Relaxed structures: SnSiO4

In SnSiO4, a fraction x of the Sn atoms was replaced by Zr. Every composition used one cell of 12 atoms with 2 of these sites, and the atoms and the lattice relaxed.

ZrSnSi2O8 (Immm), relaxed in PBE (VASP):
{"group": "Immm", "cell": {"a": 5.939, "b": 6.405, "c": 6.559}, "sites": [["O", "4i", 0, 0, 0.1772], ["O", "4j", 0, 0.5, 0.3228], ["O", "8n", 0.2493, 0.2229, 0.5], ["Si", "4e", 0.2448, 0, 0], ["Sn", "2d", 0, 0.5, 0], ["Zr", "2c", 0, 0, 0.5]]}
